Relaxed structures: CoNiO2

In CoNiO2, every Ni atom was replaced by Zn, Pd or Pt. Each began in the structure of CoNiO2, and the atoms and the lattice relaxed within its symmetry.

CoPdO2 (R-3m), unstable to distortion according to a learned potential, relaxed in PBEsol (VASP):
{"group": "R-3m", "cell": {"a": 2.732, "c": 18.687}, "sites": [["Co", "3a", 0, 0, 0], ["O", "6c", 0, 0, 0.2794], ["Pd", "3b", 0, 0, 0.5]]}

CoPtO2 (R-3m), unstable to distortion according to a learned potential, relaxed in PBEsol (VASP):
{"group": "R-3m", "cell": {"a": 2.699, "c": 20.45}, "sites": [["Co", "3a", 0, 0, 0], ["O", "6c", 0, 0, 0.2846], ["Pt", "3b", 0, 0, 0.5]]}

CoPdO2 (R-3m), held on the lattice of CoNiO2, spin-polarized, relaxed in PBEsol (VASP):
{"group": "R-3m", "cell": {"a": 2.846, "c": 15.049}, "sites": [["Co", "3a", 0, 0, 0], ["O", "6c", 0, 0, 0.2728], ["Pd", "3b", 0, 0, 0.5]]}
